Relaxed structures: Zr2PdZn

The outermost plane of Pd on both faces of a (110) film of Zr2PdZn was replaced by Co, Pt or Au. The film has 16 atoms in its cell. They relaxed, at the in-plane lattice that an earlier step gave it.

A (110) film of Zr2PdZn, about 10 Å thick, relaxed in PBEsol (GPAW):
16
Lattice="6.3413 0 0 0 4.7542 0 0 0 20.1312" pbc="T T F"
Zn 3.171 2.377 6.213
Pd 0 2.377 6.546
Zr 1.622 0 6.624
Zr 4.719 0 6.624
Zr 1.597 2.377 8.804
Zr 4.744 2.377 8.804
Pd 0 0 8.985
Zn 3.171 0 8.976
Pd 0 2.377 11.147
Zn 3.171 2.377 11.155
Zr 1.597 0 11.327
Zr 4.744 0 11.327
Zr 1.622 2.377 13.507
Zr 4.719 2.377 13.507
Pd 0 0 13.585
Zn 3.171 0 13.918

A (110) film of Zr2PdZn, about 10 Å thick, with Co for the outermost Pd, relaxed in PBEsol (GPAW):
16
Lattice="6.3413 0 0 0 4.7542 0 0 0 20.7162" pbc="T T F"
Zn 3.171 2.377 6.673
Zr 1.504 0 6.888
Zr 4.837 0 6.888
Co 0 2.377 7.193
Zr 1.59 2.377 9.09
Zr 4.751 2.377 9.09
Zn 3.171 0 9.208
Pd 0 0 9.314
Pd 0 2.377 11.402
Zn 3.171 2.377 11.508
Zr 1.59 0 11.626
Zr 4.751 0 11.626
Co 0 0 13.523
Zr 1.504 2.377 13.828
Zr 4.837 2.377 13.828
Zn 3.171 0 14.043

A (110) film of Zr2PdZn, about 10 Å thick, with Pt for the outermost Pd, relaxed in PBEsol (GPAW):
16
Lattice="6.3413 0 0 0 4.7542 0 0 0 20.7162" pbc="T T F"
Zn 3.171 2.377 6.546
Zr 1.564 0 6.867
Zr 4.777 0 6.867
Pt 0 2.377 6.916
Zr 1.604 2.377 9.097
Zr 4.737 2.377 9.097
Zn 3.171 0 9.209
Pd 0 0 9.342
Pd 0 2.377 11.374
Zn 3.171 2.377 11.507
Zr 1.604 0 11.619
Zr 4.737 0 11.619
Pt 0 0 13.8
Zr 1.564 2.377 13.849
Zr 4.777 2.377 13.849
Zn 3.171 0 14.17

A (110) film of Zr2PdZn, about 10 Å thick, with Au for the outermost Pd, relaxed in PBEsol (GPAW):
16
Lattice="6.3413 0 0 0 4.7542 0 0 0 20.7162" pbc="T T F"
Zn 3.171 2.377 6.431
Au 0 2.377 6.7
Zr 1.671 0 6.919
Zr 4.67 0 6.919
Zr 1.604 2.377 9.072
Zr 4.737 2.377 9.072
Pd 0 0 9.315
Zn 3.171 0 9.301
Pd 0 2.377 11.401
Zn 3.171 2.377 11.416
Zr 1.604 0 11.644
Zr 4.737 0 11.644
Zr 1.671 2.377 13.798
Zr 4.67 2.377 13.798
Au 0 0 14.016
Zn 3.171 0 14.285
